WTa2NbC4 (I4/mmm)

WTa2NbC4 was built from HfTa2NbC4 (I4/mmm; itself made from TaC by substitution) by replacing Hf by W.

PBEsol: plane-wave DFT (our DFT code), gave the structure
PET-MAD-S 1.6: machine-learned potential, relaxed for itself
PBE: plane-wave DFT (VASP), relaxed for itself

Computing times, on virtual CPUs of a shared Intel Xeon (Granite Rapids) server
Method | k-points | One run
PBEsol (our DFT code) | 11×11×11 | 79 s on 1 CPU
PBE (VASP) | 11×11×11 | not given
r2SCAN (our DFT code) | 11×11×11 | 98 s on 1 CPU
PET-MAD-S 1.6 | n/a | under 1 s on 1 CPU
One run is the wall time to compute the 8-atom cell from scratch, at fixed geometry with those k-points, plus any analysis of its bands, orbitals and charges, which differs between methods.

A machine-learned potential finds that this structure, once disturbed, distorts and gains at least 7 meV per atom. The density of states is a broadened average over interpolated bands, and can be 20% or more from the value at the Fermi level itself. The formation energy's elemental references include diamond-cubic C.

data_WTa2NbC4
_symmetry_space_group_name_H-M 'I4/mmm'
_symmetry_Int_Tables_number 139
_cell_length_a 4.417
_cell_length_b 4.417
_cell_length_c 8.827
_cell_angle_alpha 90
_cell_angle_beta 90
_cell_angle_gamma 90
loop_
_atom_site_label
_atom_site_fract_x
_atom_site_fract_y
_atom_site_fract_z
C1 0 0 0.2483
C2 0 0.5 0
Nb1 0 0 0.5
W1 0 0 0
Ta1 0 0.5 0.25

At 0 K, PBEsol finds no imaginary vibration at the zone centre, though PET-MAD-S 1.6 finds it unstable, with imaginary vibration at the zone centre (down to 82i cm⁻¹).

Property | PBEsol | PET-MAD-S 1.6 | PBE
Formation energy (eV/atom) | −0.458 | −0.484 | −0.395
Volume per atom (Å³) | 10.77 | 10.95 | 11.07
Bulk modulus (GPa) | 350 | 273 | n/a
Density of states at E_F (states/eV per atom) | 0.37 | n/a | 0.38
Shear modulus (GPa) | 227 | 136 | n/a
Debye temperature from elasticity (K) | 618 | 483 | n/a
Highest phonon at Γ (cm⁻¹) | 644 | 611 | n/a

It has no band gap in PBEsol.